Relaxed structures: Y2MnNi4P3

One point defect at a time was put into Y2MnNi4P3: P vacancy (4-fold site); Ni vacancy (site 2 of 3); N interstitial. The perfect cell has 40 atoms. Its lattice was held, and the atoms relaxed.

Y2MnNi4P3 (P-4m2), spin-polarized, relaxed in r2SCAN:
{"group": "P-4m2", "cell": {"a": 3.857, "c": 9.652}, "sites": [["Mn", "1a", 0, 0, 0], ["Ni", "1c", 0.5, 0.5, 0.5], ["Ni", "1d", 0, 0, 0.5], ["Ni", "2g", 0, 0.5, 0.8605], ["P", "1b", 0.5, 0.5, 0], ["P", "2g", 0, 0.5, 0.6307], ["Y", "2g", 0, 0.5, 0.2599]]}

A neutral P vacancy (4-fold site) in Y2MnNi4P3 (P-4m2), 40-atom cell, spin-polarized, relaxed in r2SCAN:
{"group": "I-4m2", "cell": {"a": 7.713, "c": 19.304}, "sites": [["Mn", "8g", 0.2383, 0.2383, 0], ["Ni", "2c", 0, 0.5, 0.25], ["Ni", "2d", 0, 0.5, 0.75], ["Ni", "4e", 0, 0, 0.2503], ["Ni", "8h", 0.2493, 0.2506, 0.75], ["Ni", "8i", 0, 0.2504, 0.5678], ["Ni", "8i", 0, 0.2832, 0.0754], ["P", "2b", 0, 0, 0.5], ["P", "4f", 0, 0.5, 0.5036], ["P", "8i", 0, 0.2478, 0.1869], ["P", "8i", 0, 0.2517, 0.684], ["Y", "8i", 0, 0.2401, 0.3696], ["Y", "8i", 0, 0.2481, 0.8692]]}

A neutral P vacancy (4-fold site) in Y2MnNi4P3 (P-4m2), 40-atom cell, spin-polarized, relaxed in PBEsol:
{"group": "I-4m2", "cell": {"a": 7.655, "c": 18.967}, "sites": [["Mn", "8g", 0.2412, 0.2412, 0], ["Ni", "2c", 0, 0.5, 0.25], ["Ni", "2d", 0, 0.5, 0.75], ["Ni", "4e", 0, 0, 0.2515], ["Ni", "8h", 0.2481, 0.2519, 0.75], ["Ni", "8i", 0, 0.2501, 0.5656], ["Ni", "8i", 0, 0.2661, 0.0713], ["P", "2b", 0, 0, 0.5], ["P", "4f", 0, 0.5, 0.5016], ["P", "8i", 0, 0.248, 0.1858], ["P", "8i", 0, 0.2509, 0.683], ["Y", "8i", 0, 0.2461, 0.3716], ["Y", "8i", 0, 0.2476, 0.8717]]}

A neutral Ni vacancy (site 2 of 3) in Y2MnNi4P3 (P-4m2), 40-atom cell, spin-polarized, relaxed in r2SCAN:
{"group": "I-4m2", "cell": {"a": 7.713, "c": 19.304}, "sites": [["Mn", "2a", 0, 0, 0], ["Mn", "2b", 0, 0, 0.5], ["Mn", "4f", 0, 0.5, 0.0006], ["Ni", "2c", 0, 0.5, 0.25], ["Ni", "4e", 0, 0, 0.251], ["Ni", "8h", 0.2473, 0.2527, 0.25], ["Ni", "8i", 0, 0.2489, 0.4296], ["Ni", "8i", 0, 0.2507, 0.9306], ["P", "8g", 0.2488, 0.2488, 0.5], ["P", "8i", 0, 0.2459, 0.8151], ["P", "8i", 0, 0.2504, 0.3157], ["Y", "8i", 0, 0.2485, 0.1298], ["Y", "8i", 0, 0.2537, 0.6336]]}

A neutral Ni vacancy (site 2 of 3) in Y2MnNi4P3 (P-4m2), 40-atom cell, spin-polarized, relaxed in PBEsol:
{"group": "I-4m2", "cell": {"a": 7.655, "c": 18.967}, "sites": [["Mn", "2c", 0, 0.5, 0.25], ["Mn", "2d", 0, 0.5, 0.75], ["Mn", "4e", 0, 0, 0.2502], ["Ni", "2b", 0, 0, 0.5], ["Ni", "4f", 0, 0.5, 0.501], ["Ni", "8g", 0.2479, 0.2479, 0.5], ["Ni", "8i", 0, 0.2493, 0.1823], ["Ni", "8i", 0, 0.2504, 0.682], ["P", "8h", 0.2491, 0.2509, 0.75], ["P", "8i", 0, 0.2497, 0.5662], ["P", "8i", 0, 0.252, 0.065], ["Y", "8i", 0, 0.2471, 0.8814], ["Y", "8i", 0, 0.2515, 0.3785]]}

A neutral N interstitial in Y2MnNi4P3 (P-4m2), 40-atom cell, spin-polarized, relaxed in r2SCAN:
41
Lattice="0 7.7131 0 -7.7131 0 0 3.8566 3.8566 9.6518" pbc="T T T"
P -1.928 1.928 0
Mn -3.861 3.858 0.012
Mn 0.005 3.858 0.012
P -1.928 5.785 0.03
Mn -3.861 7.712 0.012
Mn 0.005 7.712 0.012
P -5.785 5.785 0.076
N -5.785 1.928 1.266
Ni -1.928 3.846 1.368
Ni -5.785 3.897 1.434
Ni -5.785 7.673 1.434
Ni -1.928 7.724 1.368
Y -3.848 5.785 2.538
Y -0.008 5.785 2.538
Y -3.838 1.928 2.591
Y -0.018 1.928 2.591
P -1.928 3.864 3.588
P -1.928 7.706 3.588
P -5.785 3.895 3.67
P -5.785 7.674 3.67
Ni -1.928 5.785 4.839
Ni -3.842 3.852 4.86
Ni -0.015 3.852 4.86
Ni 1.928 5.785 4.864
Ni -3.842 7.718 4.86
Ni -0.015 7.718 4.86
Ni -1.928 9.641 4.863
Ni 1.928 9.641 4.851
P -3.859 5.785 6.09
P 0.003 5.785 6.09
P -3.869 9.641 6.118
P 0.012 9.641 6.118
Y -1.928 3.813 7.117
Y -1.928 7.757 7.117
Y 1.928 3.855 7.163
Y 1.928 7.714 7.163
Ni -3.866 5.785 8.274
Ni 0.01 5.785 8.274
Ni -3.849 9.641 8.336
Ni -0.008 9.641 8.336
P -1.928 5.785 9.237

A neutral N interstitial in Y2MnNi4P3 (P-4m2), 40-atom cell, spin-polarized, relaxed in PBEsol:
41
Lattice="0 7.6553 0 -7.6553 0 0 3.8277 3.8277 9.4834" pbc="T T T"
P -1.914 1.914 0.005
Mn -7.644 3.828 0.011
Mn -3.839 3.828 0.011
P -1.914 5.741 0.028
Mn -7.644 7.655 0.011
Mn -3.839 7.655 0.011
P -5.741 5.741 0.055
N -5.741 1.914 1.284
Ni -1.914 3.819 1.3
Ni -1.914 7.664 1.3
Ni -5.742 3.86 1.376
Ni -5.742 7.623 1.376
Y -3.794 1.914 2.525
Y -0.033 1.914 2.525
Y -3.823 5.742 2.465
Y -0.005 5.742 2.465
P -1.914 3.839 3.514
P -1.914 7.644 3.514
P -5.741 3.865 3.594
P -5.741 7.618 3.594
Ni -3.812 3.824 4.773
Ni -0.015 3.824 4.773
Ni -1.914 5.741 4.751
Ni 1.914 5.741 4.782
Ni -3.812 7.659 4.773
Ni -0.015 7.659 4.773
Ni -1.914 9.569 4.781
Ni 1.914 9.569 4.762
P -3.829 5.741 5.989
P 0.002 5.741 5.989
P -3.842 9.569 6.019
P 0.014 9.569 6.019
Y -1.914 3.788 7.017
Y -1.914 7.695 7.017
Y 1.914 3.823 7.066
Y 1.914 7.66 7.066
Ni -3.855 5.741 8.161
Ni 0.027 5.741 8.161
Ni -3.819 9.569 8.229
Ni -0.008 9.569 8.229
P -1.914 5.741 9.093
